Relaxed structures: NaLiLa2Ti4O12

In NaLiLa2Ti4O12, every Ti atom was replaced by Sn or Hf. Each began in the structure of NaLiLa2Ti4O12, and the atoms and the lattice relaxed within its symmetry.

NaLiLa2Ti4O12 (P1), relaxed in PBEsol (VASP):
20
Lattice="5.3927 0.0382 -0.0094 0.0311 5.3929 -0.0157 -0.0442 -0.0379 7.831" pbc="T T T"
O 1.222 1.577 0.022
O 4.284 3.943 0.008
Ti 2.711 2.76 0.161
Ti 0.077 5.391 0.157
O 4.041 1.369 0.346
La 5.348 2.676 2.033
O 2.517 3.062 1.982
O 0.375 5.203 1.979
Li 2.443 5.119 2.635
O 3.812 1.143 3.507
O 1.06 1.577 3.949
O 4.277 3.787 3.936
Ti 2.698 2.637 4.049
Ti 5.323 0.021 4.055
O 1.488 4.179 4.246
O 5.113 0.233 5.873
O 2.899 2.44 5.87
La 0.038 2.723 5.997
Na 2.712 0.034 6.094
O 1.437 4.127 7.455

NaLiLa2Hf4O12 (P1), held on the lattice of NaLiLa2Ti4O12, relaxed in PBEsol (VASP):
20
Lattice="5.3926 0.0382 -0.0095 0.0312 5.3927 -0.0156 -0.0443 -0.0377 7.8308" pbc="T T T"
Hf 0.001 0.008 0.115
Hf 2.706 2.699 0.101
O 0.96 1.748 0.232
O 3.722 1.049 0.69
La 5.207 2.695 2.042
O 2.679 3.309 2.044
O 0.473 5.03 2.041
Li 2.673 5.334 2.026
O 3.7 1.03 3.388
O 0.934 1.724 3.872
Hf 5.365 0.026 3.988
Hf 2.681 2.676 3.982
O 4.388 3.699 4.123
O 1.558 4.247 4.546
O 5.053 0.414 5.962
O 2.836 2.228 5.956
La 0.137 2.743 5.962
Na 2.831 5.377 5.958
O 1.551 4.241 7.367
O 4.372 3.682 7.788
